Relaxed structures: In2Al2N3Sb

Biaxial strain was applied to In2Al2N3Sb in the (100) plane. Positive strain is tensile. Indices refer to the conventional cell of the ordered crystal (Pm). The atoms and the rest of the lattice relaxed, so that the only stress is the imposed one.

In2Al2N3Sb (Pm), relaxed in PBEsol (our DFT code):
{"group": "Pm", "cell": {"a": 5.924, "b": 3.431, "c": 6.498, "beta": 91.27}, "sites": [["Al", "1a", 0.4596, 0, 0.7257], ["Al", "1b", 0.4587, 0.5, 0.0958], ["In", "1a", 0.0979, 0, 0.3383], ["In", "1b", 0.9756, 0.5, 0.8306], ["N", "1a", 0.1414, 0, 0.6838], ["N", "1b", 0.1505, 0.5, 0.1356], ["N", "1b", 0.5792, 0.5, 0.8331], ["Sb", "1a", 0.6371, 0, 0.3571]]}

In2Al2N3Sb (Pm), relaxed in r2SCAN+SOC (our DFT code):
{"group": "Pm", "cell": {"a": 5.888, "b": 3.506, "c": 6.445, "beta": 91.0}, "sites": [["Al", "1a", 0.4613, 0, 0.7241], ["Al", "1b", 0.4622, 0.5, 0.1002], ["In", "1a", 0.0954, 0, 0.3362], ["In", "1b", 0.9772, 0.5, 0.8311], ["N", "1a", 0.1412, 0, 0.6873], ["N", "1b", 0.1516, 0.5, 0.1371], ["N", "1b", 0.5772, 0.5, 0.8324], ["Sb", "1a", 0.6339, 0, 0.3516]]}

In2Al2N3Sb (Pm), relaxed in r2SCAN-L (VASP):
{"group": "Pm", "cell": {"a": 5.915, "b": 3.507, "c": 6.451, "beta": 91.03}, "sites": [["Al", "1a", 0.4611, 0, 0.7241], ["Al", "1b", 0.4624, 0.5, 0.1004], ["In", "1a", 0.0946, 0, 0.3364], ["In", "1b", 0.9767, 0.5, 0.8311], ["N", "1a", 0.1426, 0, 0.6868], ["N", "1b", 0.153, 0.5, 0.1371], ["N", "1b", 0.5755, 0.5, 0.8322], ["Sb", "1a", 0.634, 0, 0.3519]]}

In2Al2N3Sb (Pm), relaxed in LDA (CP2K):
{"group": "Pm", "cell": {"a": 5.874, "b": 3.422, "c": 6.434, "beta": 91.1}, "sites": [["Al", "1a", 0.4607, 0, 0.7248], ["Al", "1b", 0.4602, 0.5, 0.0966], ["In", "1a", 0.0952, 0, 0.3385], ["In", "1b", 0.9754, 0.5, 0.8316], ["N", "1a", 0.1423, 0, 0.6849], ["N", "1b", 0.1522, 0.5, 0.1361], ["N", "1b", 0.5792, 0.5, 0.8328], ["Sb", "1a", 0.6348, 0, 0.3548]]}

In2Al2N3Sb (Pm), -1.5% biaxial strain in the (100) plane, relaxed in r2SCAN (our DFT code):
{"group": "Pm", "cell": {"a": 5.959, "b": 3.456, "c": 6.346, "beta": 91.06}, "sites": [["Al", "1a", 0.4604, 0, 0.7232], ["Al", "1b", 0.4595, 0.5, 0.0997], ["In", "1a", 0.0941, 0, 0.3381], ["In", "1b", 0.9747, 0.5, 0.8312], ["N", "1a", 0.1436, 0, 0.6873], ["N", "1b", 0.1536, 0.5, 0.1379], ["N", "1b", 0.5763, 0.5, 0.8311], ["Sb", "1a", 0.6377, 0, 0.3516]]}

In2Al2N3Sb (Pm), -1.5% biaxial strain in the (100) plane, relaxed in PBEsol (our DFT code):
{"group": "Pm", "cell": {"a": 6.012, "b": 3.376, "c": 6.404, "beta": 91.4}, "sites": [["Al", "1a", 0.4585, 0, 0.7241], ["Al", "1b", 0.4559, 0.5, 0.0959], ["In", "1a", 0.0958, 0, 0.3399], ["In", "1b", 0.9734, 0.5, 0.8304], ["N", "1a", 0.1446, 0, 0.6827], ["N", "1b", 0.1531, 0.5, 0.1364], ["N", "1b", 0.5772, 0.5, 0.8329], ["Sb", "1a", 0.6415, 0, 0.3577]]}

In2Al2N3Sb (Pm), -1.5% biaxial strain in the (100) plane, relaxed in HSE06 (our DFT code):
{"group": "Pm", "cell": {"a": 5.92, "b": 3.447, "c": 6.328, "beta": 91.08}, "sites": [["Al", "1a", 0.4606, 0, 0.7234], ["Al", "1b", 0.4604, 0.5, 0.1006], ["In", "1a", 0.0942, 0, 0.3372], ["In", "1b", 0.9741, 0.5, 0.831], ["N", "1a", 0.1418, 0, 0.6873], ["N", "1b", 0.152, 0.5, 0.1371], ["N", "1b", 0.5797, 0.5, 0.8316], ["Sb", "1a", 0.6371, 0, 0.3519]]}

In2Al2N3Sb (Pm), +1.5% biaxial strain in the (100) plane, relaxed in r2SCAN (our DFT code):
{"group": "Pm", "cell": {"a": 5.828, "b": 3.562, "c": 6.54, "beta": 90.98}, "sites": [["Al", "1a", 0.4617, 0, 0.725], ["Al", "1b", 0.4647, 0.5, 0.1007], ["In", "1a", 0.0969, 0, 0.3337], ["In", "1b", 0.9798, 0.5, 0.8309], ["N", "1a", 0.139, 0, 0.688], ["N", "1b", 0.15, 0.5, 0.1364], ["N", "1b", 0.5773, 0.5, 0.8338], ["Sb", "1a", 0.6305, 0, 0.3516]]}

In2Al2N3Sb (Pm), +1.5% biaxial strain in the (100) plane, relaxed in PBEsol (our DFT code):
{"group": "Pm", "cell": {"a": 5.855, "b": 3.479, "c": 6.599, "beta": 91.19}, "sites": [["Al", "1a", 0.4602, 0, 0.727], ["Al", "1b", 0.4614, 0.5, 0.0959], ["In", "1a", 0.0995, 0, 0.3361], ["In", "1b", 0.9784, 0.5, 0.8306], ["N", "1a", 0.1389, 0, 0.6846], ["N", "1b", 0.1488, 0.5, 0.1346], ["N", "1b", 0.5795, 0.5, 0.8339], ["Sb", "1a", 0.6334, 0, 0.3571]]}

In2Al2N3Sb (Pm), +1.5% biaxial strain in the (100) plane, relaxed in HSE06 (our DFT code):
{"group": "Pm", "cell": {"a": 5.822, "b": 3.552, "c": 6.521, "beta": 90.98}, "sites": [["Al", "1a", 0.461, 0, 0.7253], ["Al", "1b", 0.4639, 0.5, 0.1002], ["In", "1a", 0.0971, 0, 0.3335], ["In", "1b", 0.9802, 0.5, 0.8308], ["N", "1a", 0.138, 0, 0.6875], ["N", "1b", 0.1493, 0.5, 0.1368], ["N", "1b", 0.5791, 0.5, 0.8339], ["Sb", "1a", 0.6313, 0, 0.352]]}

In2Al2N3Sb (Pm), +3% biaxial strain in the (100) plane, relaxed in r2SCAN (our DFT code):
{"group": "Pm", "cell": {"a": 5.779, "b": 3.614, "c": 6.636, "beta": 90.98}, "sites": [["Al", "1a", 0.4618, 0, 0.7262], ["Al", "1b", 0.4666, 0.5, 0.1006], ["In", "1a", 0.0981, 0, 0.3307], ["In", "1b", 0.9825, 0.5, 0.8306], ["N", "1a", 0.1372, 0, 0.6892], ["N", "1b", 0.1488, 0.5, 0.1355], ["N", "1b", 0.5774, 0.5, 0.8353], ["Sb", "1a", 0.6277, 0, 0.3518]]}

In2Al2N3Sb (Pm), +3% biaxial strain in the (100) plane, relaxed in PBEsol (our DFT code):
{"group": "Pm", "cell": {"a": 5.789, "b": 3.53, "c": 6.696, "beta": 91.18}, "sites": [["Al", "1a", 0.4607, 0, 0.7286], ["Al", "1b", 0.4642, 0.5, 0.0963], ["In", "1a", 0.1006, 0, 0.3326], ["In", "1b", 0.9812, 0.5, 0.8304], ["N", "1a", 0.1365, 0, 0.6866], ["N", "1b", 0.1473, 0.5, 0.1332], ["N", "1b", 0.5797, 0.5, 0.8351], ["Sb", "1a", 0.6298, 0, 0.3572]]}

In2Al2N3Sb (Pm), +3% biaxial strain in the (100) plane, relaxed in r2SCAN+SOC (our DFT code):
{"group": "Pm", "cell": {"a": 5.778, "b": 3.611, "c": 6.638, "beta": 90.97}, "sites": [["Al", "1a", 0.4619, 0, 0.7262], ["Al", "1b", 0.4667, 0.5, 0.1006], ["In", "1a", 0.0979, 0, 0.3307], ["In", "1b", 0.9825, 0.5, 0.8307], ["N", "1a", 0.1372, 0, 0.6891], ["N", "1b", 0.1488, 0.5, 0.1355], ["N", "1b", 0.5775, 0.5, 0.8353], ["Sb", "1a", 0.6276, 0, 0.3519]]}

In2Al2N3Sb (Pm), +3% biaxial strain in the (100) plane, relaxed in r2SCAN-L (VASP):
{"group": "Pm", "cell": {"a": 5.805, "b": 3.613, "c": 6.643, "beta": 91.01}, "sites": [["Al", "1a", 0.4612, 0, 0.7268], ["Al", "1b", 0.4676, 0.5, 0.1007], ["In", "1a", 0.0966, 0, 0.3309], ["In", "1b", 0.9822, 0.5, 0.8304], ["N", "1a", 0.1383, 0, 0.6882], ["N", "1b", 0.1506, 0.5, 0.1355], ["N", "1b", 0.5761, 0.5, 0.8351], ["Sb", "1a", 0.6274, 0, 0.3524]]}

In2Al2N3Sb (Pm), +3% biaxial strain in the (100) plane, relaxed in HSE06 (our DFT code):
{"group": "Pm", "cell": {"a": 5.776, "b": 3.605, "c": 6.618, "beta": 90.97}, "sites": [["Al", "1a", 0.4609, 0, 0.7265], ["Al", "1b", 0.4656, 0.5, 0.1], ["In", "1a", 0.0983, 0, 0.3305], ["In", "1b", 0.9829, 0.5, 0.8306], ["N", "1a", 0.1363, 0, 0.6886], ["N", "1b", 0.1482, 0.5, 0.1361], ["N", "1b", 0.5791, 0.5, 0.8353], ["Sb", "1a", 0.6287, 0, 0.3523]]}

In2Al2N3Sb (Pm), +3% biaxial strain in the (100) plane, relaxed in LDA (CP2K):
{"group": "Pm", "cell": {"a": 5.746, "b": 3.525, "c": 6.628, "beta": 91.04}, "sites": [["Al", "1a", 0.4618, 0, 0.7273], ["Al", "1b", 0.4653, 0.5, 0.0975], ["In", "1a", 0.0983, 0, 0.3332], ["In", "1b", 0.9809, 0.5, 0.8311], ["N", "1a", 0.1374, 0, 0.6872], ["N", "1b", 0.1488, 0.5, 0.1338], ["N", "1b", 0.5796, 0.5, 0.8351], ["Sb", "1a", 0.6279, 0, 0.3548]]}

In2Al2N3Sb (Pm), +3% biaxial strain in the (100) plane, other dimensions held, relaxed in r2SCAN (our DFT code):
{"group": "Pm", "cell": {"a": 5.886, "b": 3.614, "c": 6.636, "beta": 91.04}, "sites": [["Al", "1a", 0.461, 0, 0.7255], ["Al", "1b", 0.4648, 0.5, 0.1005], ["In", "1a", 0.0948, 0, 0.3312], ["In", "1b", 0.9841, 0.5, 0.831], ["N", "1a", 0.1397, 0, 0.6884], ["N", "1b", 0.1515, 0.5, 0.1367], ["N", "1b", 0.5757, 0.5, 0.8354], ["Sb", "1a", 0.6284, 0, 0.3512]]}

In2Al2N3Sb (Pm), +3% biaxial strain in the (100) plane, other dimensions held, relaxed in PBEsol (our DFT code):
{"group": "Pm", "cell": {"a": 5.928, "b": 3.53, "c": 6.696, "beta": 91.31}, "sites": [["Al", "1a", 0.4595, 0, 0.7276], ["Al", "1b", 0.4612, 0.5, 0.0959], ["In", "1a", 0.0971, 0, 0.3335], ["In", "1b", 0.9831, 0.5, 0.8304], ["N", "1a", 0.1398, 0, 0.6851], ["N", "1b", 0.1508, 0.5, 0.1353], ["N", "1b", 0.5769, 0.5, 0.8355], ["Sb", "1a", 0.6316, 0, 0.3567]]}

In2Al2N3Sb (Pm), +3% biaxial strain in the (100) plane, other dimensions held, relaxed in HSE06 (our DFT code):
{"group": "Pm", "cell": {"a": 5.872, "b": 3.605, "c": 6.618, "beta": 91.06}, "sites": [["Al", "1a", 0.4603, 0, 0.7258], ["Al", "1b", 0.4642, 0.5, 0.1002], ["In", "1a", 0.0951, 0, 0.3307], ["In", "1b", 0.9843, 0.5, 0.8308], ["N", "1a", 0.1385, 0, 0.6881], ["N", "1b", 0.1506, 0.5, 0.137], ["N", "1b", 0.5778, 0.5, 0.8356], ["Sb", "1a", 0.6292, 0, 0.3518]]}
